Relaxed structures: Zr2CrWTa4C8

Biaxial strain was applied to Zr2CrWTa4C8 in the (001) plane. Positive strain is tensile. Indices refer to the conventional cell of the ordered crystal (P-1). The atoms and the rest of the lattice relaxed, so that the only stress is the imposed one.

Zr2CrWTa4C8 (P-1), spin-polarized, relaxed in PBEsol:
{"group": "P-1", "cell": {"a": 5.45, "b": 6.285, "c": 6.286, "alpha": 60.03, "beta": 89.85, "gamma": 73.16}, "sites": [["C", "2i", 0.2481, 0.2441, 0.3858], ["C", "2i", 0.2489, 0.7463, 0.3856], ["C", "2i", 0.2587, 0.7528, 0.8651], ["C", "2i", 0.2591, 0.2512, 0.8679], ["Cr", "1b", 0, 0, 0.5], ["Ta", "2i", 0.4952, 0.0001, 0.2534], ["Ta", "2i", 0.4955, 0.5035, 0.7469], ["W", "1g", 0, 0.5, 0.5], ["Zr", "1a", 0, 0, 0], ["Zr", "1c", 0, 0.5, 0]]}

Zr2CrWTa4C8 (P-1), -3% biaxial strain in the (001) plane, spin-polarized, relaxed in r2SCAN:
{"group": "P-1", "cell": {"a": 5.33, "b": 6.146, "c": 6.391, "alpha": 118.68, "beta": 90.43, "gamma": 106.83}, "sites": [["C", "2i", 0.2478, 0.755, 0.3847], ["C", "2i", 0.2491, 0.2532, 0.3847], ["C", "2i", 0.2602, 0.2482, 0.8662], ["C", "2i", 0.2611, 0.7498, 0.8686], ["Cr", "1b", 0, 0, 0.5], ["Ta", "2i", 0.489, 0.4923, 0.7407], ["Ta", "2i", 0.4994, 0.9951, 0.7399], ["W", "1g", 0, 0.5, 0.5], ["Zr", "1a", 0, 0, 0], ["Zr", "1c", 0, 0.5, 0]]}

Zr2CrWTa4C8 (P-1), -3% biaxial strain in the (001) plane, spin-polarized, relaxed in PBEsol:
{"group": "P-1", "cell": {"a": 5.287, "b": 6.096, "c": 6.345, "alpha": 61.29, "beta": 73.23, "gamma": 73.16}, "sites": [["C", "2i", 0.2458, 0.1288, 0.615], ["C", "2i", 0.2467, 0.6334, 0.6152], ["C", "2i", 0.259, 0.1181, 0.1342], ["C", "2i", 0.2599, 0.6192, 0.1318], ["Cr", "1b", 0, 0, 0.5], ["Ta", "2i", 0.4933, 0.7486, 0.2584], ["Ta", "2i", 0.4994, 0.7553, 0.7413], ["W", "1g", 0, 0.5, 0.5], ["Zr", "1a", 0, 0, 0], ["Zr", "1c", 0, 0.5, 0]]}

Zr2CrWTa4C8 (P-1), -3% biaxial strain in the (001) plane, spin-polarized, relaxed in HSE06:
{"group": "P-1", "cell": {"a": 5.313, "b": 6.127, "c": 6.365, "alpha": 118.68, "beta": 90.42, "gamma": 106.82}, "sites": [["C", "2i", 0.2474, 0.7544, 0.3843], ["C", "2i", 0.2493, 0.253, 0.3841], ["C", "2i", 0.2598, 0.2484, 0.8669], ["C", "2i", 0.2608, 0.75, 0.8694], ["Cr", "1b", 0, 0, 0.5], ["Ta", "2i", 0.4889, 0.493, 0.7413], ["Ta", "2i", 0.4997, 0.0045, 0.2592], ["W", "1g", 0, 0.5, 0.5], ["Zr", "1a", 0, 0, 0], ["Zr", "1c", 0, 0.5, 0]]}

Zr2CrWTa4C8 (P-1), -1.5% biaxial strain in the (001) plane, spin-polarized, relaxed in r2SCAN:
{"group": "P-1", "cell": {"a": 5.412, "b": 6.241, "c": 6.359, "alpha": 119.33, "beta": 90.11, "gamma": 106.83}, "sites": [["C", "2i", 0.2491, 0.7551, 0.3853], ["C", "2i", 0.2503, 0.2543, 0.3851], ["C", "2i", 0.2602, 0.2482, 0.8663], ["C", "2i", 0.2606, 0.7495, 0.8685], ["Cr", "1b", 0, 0, 0.5], ["Ta", "2i", 0.4903, 0.494, 0.7435], ["Ta", "2i", 0.4982, 0.0026, 0.2566], ["W", "1g", 0, 0.5, 0.5], ["Zr", "1a", 0, 0, 0], ["Zr", "1c", 0, 0.5, 0]]}

Zr2CrWTa4C8 (P-1), -1.5% biaxial strain in the (001) plane, spin-polarized, relaxed in PBEsol:
{"group": "P-1", "cell": {"a": 5.369, "b": 6.19, "c": 6.311, "alpha": 119.37, "beta": 90.19, "gamma": 106.84}, "sites": [["C", "2i", 0.2471, 0.7561, 0.3855], ["C", "2i", 0.2479, 0.2527, 0.3854], ["C", "2i", 0.2587, 0.2473, 0.8653], ["C", "2i", 0.2594, 0.7488, 0.868], ["Cr", "1b", 0, 0, 0.5], ["Ta", "2i", 0.4946, 0.495, 0.7447], ["Ta", "2i", 0.497, 0.0013, 0.2555], ["W", "1g", 0, 0.5, 0.5], ["Zr", "1a", 0, 0, 0], ["Zr", "1c", 0, 0.5, 0]]}

Zr2CrWTa4C8 (P-1), -1.5% biaxial strain in the (001) plane, spin-polarized, relaxed in HSE06:
{"group": "P-1", "cell": {"a": 5.395, "b": 6.221, "c": 6.335, "alpha": 119.31, "beta": 90.1, "gamma": 106.82}, "sites": [["C", "2i", 0.2486, 0.7547, 0.385], ["C", "2i", 0.2505, 0.254, 0.3845], ["C", "2i", 0.2598, 0.2484, 0.867], ["C", "2i", 0.2602, 0.7496, 0.869], ["Cr", "1b", 0, 0, 0.5], ["Ta", "2i", 0.4902, 0.4945, 0.7438], ["Ta", "2i", 0.4972, 0.0022, 0.2557], ["W", "1g", 0, 0.5, 0.5], ["Zr", "1a", 0, 0, 0], ["Zr", "1c", 0, 0.5, 0]]}

Zr2CrWTa4C8 (P-1), +1.5% biaxial strain in the (001) plane, spin-polarized, relaxed in r2SCAN:
{"group": "P-1", "cell": {"a": 5.577, "b": 6.32, "c": 6.326, "alpha": 118.87, "beta": 106.76, "gamma": 90.34}, "sites": [["C", "2i", 0.2512, 0.3694, 0.7552], ["C", "2i", 0.2524, 0.8705, 0.2558], ["C", "2i", 0.2601, 0.8808, 0.7491], ["C", "2i", 0.2608, 0.3818, 0.2485], ["Cr", "1c", 0, 0.5, 0], ["Ta", "2i", 0.4918, 0.749, 0.4963], ["Ta", "2i", 0.4951, 0.7473, 0.9998], ["W", "1b", 0, 0, 0.5], ["Zr", "1a", 0, 0, 0], ["Zr", "1g", 0, 0.5, 0.5]]}

Zr2CrWTa4C8 (P-1), +1.5% biaxial strain in the (001) plane, spin-polarized, relaxed in PBEsol:
{"group": "P-1", "cell": {"a": 5.532, "b": 6.268, "c": 6.27, "alpha": 118.84, "beta": 106.69, "gamma": 90.43}, "sites": [["C", "2i", 0.2491, 0.3698, 0.7557], ["C", "2i", 0.2498, 0.8689, 0.2546], ["C", "2i", 0.2589, 0.3822, 0.2471], ["C", "2i", 0.259, 0.8809, 0.7488], ["Cr", "1c", 0, 0.5, 0], ["Ta", "2i", 0.4937, 0.7469, 0.9989], ["Ta", "2i", 0.4961, 0.749, 0.4977], ["W", "1b", 0, 0, 0.5], ["Zr", "1a", 0, 0, 0], ["Zr", "1g", 0, 0.5, 0.5]]}

Zr2CrWTa4C8 (P-1), +1.5% biaxial strain in the (001) plane, spin-polarized, relaxed in HSE06:
{"group": "P-1", "cell": {"a": 5.559, "b": 6.297, "c": 6.308, "alpha": 118.86, "beta": 106.74, "gamma": 90.35}, "sites": [["C", "2i", 0.2504, 0.3692, 0.7548], ["C", "2i", 0.2524, 0.8707, 0.2554], ["C", "2i", 0.2597, 0.8805, 0.7493], ["C", "2i", 0.2604, 0.3814, 0.2487], ["Cr", "1c", 0, 0.5, 0], ["Ta", "2i", 0.4922, 0.7495, 0.4969], ["Ta", "2i", 0.494, 0.7477, 0.9996], ["W", "1b", 0, 0, 0.5], ["Zr", "1a", 0, 0, 0], ["Zr", "1g", 0, 0.5, 0.5]]}

Zr2CrWTa4C8 (P-1), +3% biaxial strain in the (001) plane, spin-polarized, relaxed in r2SCAN:
{"group": "P-1", "cell": {"a": 5.659, "b": 6.309, "c": 6.316, "alpha": 117.75, "beta": 106.92, "gamma": 90.47}, "sites": [["C", "2i", 0.2523, 0.3694, 0.7552], ["C", "2i", 0.2534, 0.8712, 0.2564], ["C", "2i", 0.2599, 0.8807, 0.7489], ["C", "2i", 0.2611, 0.382, 0.2487], ["Cr", "1c", 0, 0.5, 0], ["Ta", "2i", 0.4924, 0.7485, 0.4972], ["Ta", "2i", 0.494, 0.7476, 0.9988], ["W", "1b", 0, 0, 0.5], ["Zr", "1a", 0, 0, 0], ["Zr", "1g", 0, 0.5, 0.5]]}

Zr2CrWTa4C8 (P-1), +3% biaxial strain in the (001) plane, spin-polarized, relaxed in PBEsol:
{"group": "P-1", "cell": {"a": 5.614, "b": 6.254, "c": 6.257, "alpha": 117.68, "beta": 106.75, "gamma": 90.66}, "sites": [["C", "2i", 0.2501, 0.3696, 0.7555], ["C", "2i", 0.2508, 0.8697, 0.2554], ["C", "2i", 0.2588, 0.8808, 0.7488], ["C", "2i", 0.2592, 0.3824, 0.2471], ["Cr", "1c", 0, 0.5, 0], ["Ta", "2i", 0.4924, 0.7471, 0.9982], ["Ta", "2i", 0.4967, 0.7487, 0.4988], ["W", "1b", 0, 0, 0.5], ["Zr", "1a", 0, 0, 0], ["Zr", "1g", 0, 0.5, 0.5]]}

Zr2CrWTa4C8 (P-1), +3% biaxial strain in the (001) plane, spin-polarized, relaxed in HSE06:
{"group": "P-1", "cell": {"a": 5.641, "b": 6.287, "c": 6.297, "alpha": 117.74, "beta": 106.88, "gamma": 90.5}, "sites": [["C", "2i", 0.2515, 0.3694, 0.7549], ["C", "2i", 0.2534, 0.8712, 0.2559], ["C", "2i", 0.2594, 0.8804, 0.749], ["C", "2i", 0.2607, 0.3816, 0.2488], ["Cr", "1c", 0, 0.5, 0], ["Ta", "2i", 0.4927, 0.7479, 0.9987], ["Ta", "2i", 0.4933, 0.7492, 0.498], ["W", "1b", 0, 0, 0.5], ["Zr", "1a", 0, 0, 0], ["Zr", "1g", 0, 0.5, 0.5]]}

Zr2CrWTa4C8 (P-1), +3% biaxial strain in the (001) plane, other dimensions held, spin-polarized, relaxed in r2SCAN:
{"group": "P-1", "cell": {"a": 5.659, "b": 6.389, "c": 6.395, "alpha": 118.61, "beta": 107.03, "gamma": 90.15}, "sites": [["C", "2i", 0.2527, 0.3691, 0.7549], ["C", "2i", 0.2538, 0.8715, 0.2567], ["C", "2i", 0.2603, 0.8808, 0.7489], ["C", "2i", 0.2616, 0.382, 0.249], ["Cr", "1c", 0, 0.5, 0], ["Ta", "2i", 0.4887, 0.7484, 0.4954], ["Ta", "2i", 0.4966, 0.7477, 0.0002], ["W", "1b", 0, 0, 0.5], ["Zr", "1a", 0, 0, 0], ["Zr", "1g", 0, 0.5, 0.5]]}

Zr2CrWTa4C8 (P-1), +3% biaxial strain in the (001) plane, other dimensions held, spin-polarized, relaxed in PBEsol:
{"group": "P-1", "cell": {"a": 5.614, "b": 6.338, "c": 6.34, "alpha": 118.59, "beta": 107.04, "gamma": 90.15}, "sites": [["C", "2i", 0.2506, 0.3693, 0.7551], ["C", "2i", 0.2512, 0.8701, 0.2558], ["C", "2i", 0.2591, 0.8809, 0.7486], ["C", "2i", 0.2598, 0.3823, 0.2475], ["Cr", "1c", 0, 0.5, 0], ["Ta", "2i", 0.4934, 0.7484, 0.497], ["Ta", "2i", 0.4949, 0.7472, 0.9991], ["W", "1b", 0, 0, 0.5], ["Zr", "1a", 0, 0, 0], ["Zr", "1g", 0, 0.5, 0.5]]}

Zr2CrWTa4C8 (P-1), +3% biaxial strain in the (001) plane, other dimensions held, spin-polarized, relaxed in HSE06:
{"group": "P-1", "cell": {"a": 5.641, "b": 6.365, "c": 6.375, "alpha": 118.59, "beta": 107.02, "gamma": 90.15}, "sites": [["C", "2i", 0.2518, 0.3689, 0.7546], ["C", "2i", 0.2539, 0.8716, 0.2561], ["C", "2i", 0.2599, 0.8805, 0.7491], ["C", "2i", 0.2612, 0.3817, 0.2491], ["Cr", "1c", 0, 0.5, 0], ["Ta", "2i", 0.4895, 0.7491, 0.4963], ["Ta", "2i", 0.4953, 0.7481, 0.0001], ["W", "1b", 0, 0, 0.5], ["Zr", "1a", 0, 0, 0], ["Zr", "1g", 0, 0.5, 0.5]]}
